Crystal record: CeGeO4 (I41/a)

CeGeO4 was derived from CeHfO4 (C2/c) by replacing Hf by Ge.

The geometry is from PBEsol (VASP, 520 eV cutoff) under symmetry constraints. Single-point runs followed with the hybrid HSE03 (VASP) and rSCAN (VASP). Values from the machine-learned potential SevenNet-0 follow a separate relaxation.

Computing times, on virtual CPUs of a shared server
Method | k-points | One run
PBEsol (VASP) | 5×5×7 | 5.8 min on 8 CPUs
rSCAN (VASP) | 5×5×7 | 11 min on 6 CPUs
HSE03 (VASP) | 3×3×4 | 20 min on 16 CPUs
SevenNet-0 | n/a | under 1 s on 1 CPU
One run is the wall time to compute the 12-atom cell from scratch, at fixed geometry with those k-points, plus any analysis of its bands, orbitals and charges, which differs between methods.

Property | Method and value
Band gap (eV) | PBEsol gives 1.66, HSE03 gives 3.07, rSCAN gives 1.92
Formation energy (eV/atom) | PBEsol gives −2.624, SevenNet-0 gives −2.563
Volume per atom (Å³) | PBEsol gives 11.93, SevenNet-0 gives 12.42
Bulk modulus (GPa) | SevenNet-0 gives 144

In PBEsol the gap is nearly direct; the valence edge is mainly O p; the conduction edge is mainly Ce f.

At 0 K, SevenNet-0 finds no imaginary vibration in a supercell of 24 atoms.

The crystal is tetragonal (I41/a). Its primitive cell in extended XYZ format, in Å:
12
Lattice="3.5833 -5.5704 -0.0722 3.5833 5.5704 -0.0722 -3.5115 0 3.6554" pbc="T T T"
O 1.22 2.303 1.208
O 4.19 2.303 0.475
O 3.072 0.482 2.327
O -1.173 0.482 3.012
O 4.828 -0.482 0.499
O 0.583 -0.482 1.184
O -0.535 -2.303 3.036
O 2.435 -2.303 2.303
Ce 0.95 4.178 2.669
Ce 2.705 -4.178 0.842
Ge 2.705 1.393 0.842
Ge 0.95 -1.393 2.669

Ce has 8 O at 2.31 to 2.39 Å; Ge has 4 O at 1.78 Å.